Relaxed structures: Y2O3

In Y2O3, one O atom in 18 (site 5 of 5) was replaced by H, As or Se. All runs used one cell of 30 atoms, in which the atoms and the lattice relaxed.

H substituting for O (site 5 of 5) in Y2O3 (C2/m), 1 in 18, spin-polarized, relaxed in HSE06:
30
Lattice="-0.0038 -7.0881 0.0028 -6.8744 -1.7758 0.073 1.5866 3.5484 -8.469" pbc="T T T"
O -0.846 -1.76 -8.333
O -0.863 1.765 -8.153
Y -2.887 -1.781 -7.291
Y -2.851 1.781 -7.173
Y 1.037 1.765 -7.057
Y 0.693 -1.768 -6.706
O -4.007 -3.473 -5.984
O -3.841 -0.087 -5.98
O 0.757 -3.701 -5.619
O 0.594 0.169 -5.649
O -1.51 -1.841 -5.515
O -1.935 -5.254 -5.088
Y -4.412 -1.769 -4.261
Y -4.212 -5.289 -4.227
Y -0.889 -3.499 -4.188
Y -1.117 -0.093 -4.221
O -3.307 -0.021 -3.154
O -3.743 -3.504 -2.935
O -5.938 -5.522 -2.778
O -6.11 -1.568 -2.819
O -1.295 -1.87 -2.413
H -1.402 -5.18 -2.349
Y -5.994 -3.546 -1.763
Y -6.201 -7.09 -1.304
Y -2.383 -7.162 -1.094
Y -2.462 -3.475 -1.095
O -4.402 -7.146 -0.16
O -4.492 -3.494 -0.141
O -0.099 -7.067 -0.048
O -6.847 -5.347 0.07

H substituting for O (site 5 of 5) in Y2O3 (C2/m), 1 in 18, spin-polarized, relaxed in PBEsol:
30
Lattice="-0.0048 -7.0603 0.0054 -6.8235 -1.7699 0.0554 1.5532 3.5378 -8.4311" pbc="T T T"
O -0.854 -1.753 -8.3
O -0.877 1.765 -8.122
Y -2.883 -1.771 -7.268
Y -2.858 1.78 -7.153
Y 1.006 1.761 -7.016
Y 0.672 -1.76 -6.684
O -3.986 -3.459 -5.962
O -3.825 -0.081 -5.953
O 0.73 -3.675 -5.581
O 0.583 0.161 -5.614
O -1.52 -1.827 -5.49
O -1.936 -5.236 -5.077
Y -4.372 -1.76 -4.26
Y -4.197 -5.27 -4.225
Y -0.926 -3.485 -4.163
Y -1.128 -0.085 -4.196
O -3.308 -0.018 -3.145
O -3.706 -3.495 -2.937
O -5.92 -5.489 -2.789
O -6.07 -1.575 -2.832
H -1.402 -5.182 -2.355
O -1.298 -1.846 -2.416
Y -5.955 -3.531 -1.753
Y -6.149 -7.064 -1.325
Y -2.362 -7.135 -1.1
Y -2.435 -3.463 -1.095
O -4.368 -7.114 -0.17
O -4.454 -3.484 -0.148
O -0.081 -7.041 -0.039
O -6.803 -5.321 0.047

H substituting for O (site 5 of 5) in Y2O3 (C2/m), 1 in 18, spin-polarized, relaxed in r2SCAN:
30
Lattice="-0.0038 -7.1049 0.004 -6.8775 -1.78 0.0624 1.5736 3.5582 -8.4876" pbc="T T T"
O -0.857 -1.765 -8.348
O -0.878 1.774 -8.174
Y -2.903 -1.782 -7.315
Y -2.873 1.788 -7.199
Y 1.016 1.771 -7.066
Y 0.682 -1.775 -6.724
O -4.016 -3.486 -6.009
O -3.856 -0.08 -5.998
O 0.588 0.164 -5.659
O 0.734 -3.706 -5.625
O -1.542 -1.841 -5.518
O -1.944 -5.269 -5.108
Y -4.404 -1.775 -4.284
Y -4.226 -5.305 -4.249
Y -0.921 -3.507 -4.191
Y -1.125 -0.088 -4.227
O -3.325 -0.019 -3.164
O -3.717 -3.517 -2.96
O -5.953 -5.528 -2.797
O -6.107 -1.576 -2.839
H -1.401 -5.206 -2.354
O -1.301 -1.859 -2.418
Y -6 -3.552 -1.768
Y -6.197 -7.107 -1.325
Y -2.383 -7.179 -1.103
Y -2.452 -3.485 -1.098
O -4.403 -7.158 -0.17
O -4.489 -3.505 -0.153
O -0.084 -7.084 -0.041
O -6.857 -5.355 0.055

As substituting for O (site 5 of 5) in Y2O3 (C2/m), 1 in 18, spin-polarized, relaxed in HSE06:
30
Lattice="-0.0678 -7.2247 0.0194 -7.0362 -1.8713 0.3754 2.0109 3.6529 -8.6981" pbc="T T T"
O 1.877 3.543 -8.633
O -0.556 1.791 -8.293
O -4.968 -1.76 -8.215
O -0.581 -1.757 -8.188
Y -2.671 -1.773 -7.301
Y 1.447 -1.8 -7.278
Y -2.558 1.761 -7.184
Y 1.19 1.854 -6.957
O -3.565 -3.861 -5.847
O 0.942 -3.402 -5.796
O 1.285 -0.099 -5.759
O -3.699 0.183 -5.77
O -0.833 1.756 -5.713
O -1.774 -1.758 -5.212
Y -0.564 -0.061 -4.55
Y -0.822 -3.59 -4.512
Y -4.311 -5.422 -4.048
Y -3.932 -1.823 -4.025
O -3.598 -3.668 -2.919
As -1.655 -5.485 -2.678
O -6.141 -5.305 -2.667
O -4.085 -0.062 -2.711
O -6.077 -1.964 -2.583
O -1.594 -1.769 -2.197
Y -5.995 -7.224 -1.526
Y -6.517 -3.632 -1.169
Y -2.604 -7.345 -0.869
Y -2.61 -3.558 -0.913
O -4.649 -3.637 0.074
O -4.665 -7.285 0.163

As substituting for O (site 5 of 5) in Y2O3 (C2/m), 1 in 18, spin-polarized, relaxed in PBEsol:
30
Lattice="-0.064 -7.2253 0.0214 -6.9467 -1.8687 0.361 1.9688 3.6551 -8.6385" pbc="T T T"
O 1.868 3.555 -8.587
O -0.564 1.81 -8.252
O -4.961 -1.754 -8.206
O -0.583 -1.761 -8.133
Y -2.653 -1.758 -7.251
Y 1.429 -1.806 -7.221
Y -2.548 1.758 -7.147
Y 1.162 1.85 -6.906
O -3.509 -3.878 -5.767
O 0.911 -3.406 -5.768
O 1.272 -0.103 -5.726
O -3.651 0.186 -5.737
O -0.824 1.74 -5.686
O -1.779 -1.757 -5.186
Y -0.856 -3.599 -4.491
Y -0.58 -0.07 -4.512
Y -4.262 -5.423 -4.027
Y -3.896 -1.82 -3.969
O -3.567 -3.675 -2.869
As -1.65 -5.484 -2.672
O -6.081 -5.306 -2.667
O -4.034 -0.043 -2.681
O -5.968 -1.954 -2.59
O -1.579 -1.746 -2.235
Y -5.948 -7.215 -1.509
Y -6.415 -3.625 -1.196
Y -2.572 -7.33 -0.871
Y -2.531 -3.561 -0.896
O -4.576 -3.643 0.068
O -4.621 -7.275 0.179

As substituting for O (site 5 of 5) in Y2O3 (C2/m), 1 in 18, spin-polarized, relaxed in r2SCAN:
30
Lattice="-0.0663 -7.2611 0.0268 -7.0181 -1.8798 0.3722 1.9987 3.6798 -8.703" pbc="T T T"
O 1.895 3.58 -8.649
O -0.555 1.82 -8.312
O -4.981 -1.764 -8.244
O -0.578 -1.76 -8.185
Y -2.668 -1.761 -7.298
Y 1.447 -1.807 -7.27
Y -2.562 1.776 -7.194
Y 1.186 1.864 -6.963
O -3.544 -3.889 -5.804
O 0.931 -3.417 -5.802
O 1.286 -0.097 -5.765
O -3.684 0.188 -5.777
O -0.828 1.759 -5.729
O -1.779 -1.764 -5.22
Y -0.578 -0.063 -4.553
Y -0.844 -3.609 -4.52
Y -4.304 -5.445 -4.04
Y -3.93 -1.832 -4
O -3.644 -3.679 -2.873
As -1.659 -5.511 -2.684
O -6.137 -5.335 -2.672
O -4.079 -0.053 -2.697
O -6.053 -1.958 -2.596
O -1.589 -1.77 -2.239
Y -6.001 -7.25 -1.503
Y -6.476 -3.642 -1.197
Y -2.597 -7.374 -0.872
Y -2.576 -3.577 -0.906
O -4.627 -3.659 0.077
O -4.658 -7.314 0.186

Se substituting for O (site 5 of 5) in Y2O3 (C2/m), 1 in 18, relaxed in HSE06:
30
Lattice="-0.0022 -7.2981 0.0387 -6.964 -1.8273 0.342 1.9201 3.6962 -8.6007" pbc="T T T"
O 1.85 3.629 -8.591
O -4.829 -1.862 -8.228
O -0.557 -1.76 -8.194
O -0.54 1.816 -8.249
Y -2.635 -1.781 -7.258
Y 1.421 -1.797 -7.179
Y -2.578 1.822 -7.088
Y 1.155 1.927 -6.868
O -3.513 -3.844 -5.65
O 0.932 -3.405 -5.72
O 1.213 -0.065 -5.74
O -3.712 0.306 -5.657
O -0.863 1.833 -5.645
O -1.733 -1.726 -5.234
Y -0.844 -3.553 -4.454
Y -0.639 -0.014 -4.513
Y -4.263 -5.39 -3.944
Y -4.026 -1.805 -3.926
Se -1.631 -5.502 -2.674
O -6.111 -5.42 -2.651
O -4.01 -3.565 -2.656
O -6.065 -1.848 -2.641
O -4.027 -0.02 -2.633
O -1.503 -1.865 -2.311
Y -5.924 -7.271 -1.428
Y -6.248 -3.624 -1.32
Y -2.587 -3.571 -0.965
Y -2.453 -7.431 -0.882
O -4.564 -3.636 0.142
O -4.487 -7.376 0.2

Se substituting for O (site 5 of 5) in Y2O3 (C2/m), 1 in 18, relaxed in PBEsol:
30
Lattice="-0.0135 -7.3252 0.0971 -6.8471 -1.8476 0.3689 1.9097 3.7819 -8.5879" pbc="T T T"
O -0.525 1.934 -8.235
O -4.816 -1.735 -8.146
O -0.525 -1.683 -8.124
Y -2.597 -1.656 -7.193
Y 1.43 -1.76 -7.111
Y -2.518 1.905 -7.073
Y 1.176 1.949 -6.865
O 0.917 -3.374 -5.686
O 1.261 -0.021 -5.703
O -3.576 0.356 -5.667
O -0.797 1.857 -5.651
O -3.4 -3.852 -5.479
O -1.704 -1.7 -5.192
Y -0.617 0.022 -4.519
Y -0.869 -3.553 -4.424
Y -4.195 -5.417 -3.866
Y -3.895 -1.849 -3.822
O -6.037 -5.455 -2.585
Se -1.625 -5.518 -2.631
O -3.988 -3.604 -2.553
O -5.957 -1.852 -2.6
O -3.955 -0.012 -2.601
O -1.541 -1.882 -2.329
Y -5.852 -7.295 -1.355
Y -6.128 -3.628 -1.306
Y -2.497 -3.578 -0.91
Y -2.421 -7.43 -0.804
O -0.051 -0.041 -0.022
O -4.48 -3.642 0.172
O -4.462 -7.363 0.307

Se substituting for O (site 5 of 5) in Y2O3 (C2/m), 1 in 18, relaxed in r2SCAN:
30
Lattice="-0.0118 -7.3565 0.0888 -6.92 -1.8533 0.3747 1.936 3.7871 -8.6449" pbc="T T T"
O -0.522 1.928 -8.29
O -4.849 -1.756 -8.194
O -0.524 -1.701 -8.181
Y 1.444 -1.774 -7.163
Y -2.613 -1.681 -7.243
Y -2.542 1.903 -7.118
Y 1.19 1.95 -6.913
O 0.935 -3.397 -5.726
O 1.266 -0.031 -5.742
O -3.622 0.344 -5.699
O -0.811 1.86 -5.687
O -3.439 -3.866 -5.538
O -1.701 -1.713 -5.235
Y -0.861 -3.571 -4.46
Y -0.617 0.017 -4.545
Y -4.236 -5.439 -3.895
Y -3.941 -1.852 -3.859
Se -1.635 -5.54 -2.651
O -6.091 -5.475 -2.603
O -4.019 -3.612 -2.583
O -6.02 -1.863 -2.613
O -4.001 -0.018 -2.617
O -1.546 -1.885 -2.339
Y -5.907 -7.33 -1.367
Y -6.196 -3.644 -1.307
Y -2.535 -3.593 -0.922
Y -2.448 -7.466 -0.82
O -0.05 -0.044 -0.014
O -4.529 -3.658 0.172
O -4.503 -7.398 0.296
